Tetragonal Ni3RhZr8 from first principles

This crystal was modelled from RhSn2 (I4/mcm) by replacing Sn by Zr, then replacing 75% of the Rh by Ni in an ordered pattern.

The DFT code relaxed the cell in r2SCAN, with the DFT code's soft PAW datasets, plane waves to 500 eV, Gaussian smearing of 0.1 eV. A copy was also relaxed with the hybrid HSE06, PBEsol and the machine-learned potential SevenNet-l3i5.

Computing times, on virtual CPUs of a shared AMD EPYC server
Method | k-points | One run
r2SCAN | 5×5×5 | 86 s on 1 CPU
PBEsol | 5×5×5 | 45 s on 1 CPU
HSE06 | 5×5×5 | 76 s on 6 CPUs
SevenNet-l3i5 | n/a | under 1 s on 1 CPU
One run is the wall time to compute the 12-atom cell from scratch, at fixed geometry with those k-points, plus any analysis of its bands, orbitals and charges, which differs between methods.

The properties listed below are for a state with no moment on Ni. HSE06 tends to make a metal's bands too wide and its moments too large, so a GGA is often nearer to measurement. The density of states is a broadened average over interpolated bands, and can be 20% or more from the value at the Fermi level itself.

Property | r2SCAN | HSE06 | PBEsol | SevenNet-l3i5
Formation energy (eV/atom) | −0.390 | −0.377 | −0.410 | −0.383
Volume per atom (Å³) | 18.65 | 18.57 | 18.06 | 18.97
Bulk modulus (GPa) | n/a | 128 | 133 | 121
Density of states within 0.4 eV of E_F (states/eV per atom) | 1.09 | 0.80 | 1.12 | n/a
Shear modulus (GPa) | n/a | 12 | 25 | 12
Debye temperature from elasticity (K) | n/a | 162 | 231 | 165

It has no band gap in r2SCAN, and the states at the Fermi level are mainly Zr d. It has none in HSE06 either.

At 0 K, r2SCAN finds no imaginary vibration at the zone centre. Its r2SCAN energy of mixing from RhZr2 and NiZr2 in the I4/mcm structure is −5 meV/atom.

Tetragonal, P422 (No. 89), with a = 6.481 Å, c = 5.328 Å
Ni 1b (0, 0, 1/2), 1c (1/2, 1/2, 0), 1a (0, 0, 0)
Rh 1d (1/2, 1/2, 1/2)
Zr 8p (0.334, 0.162, 0.246)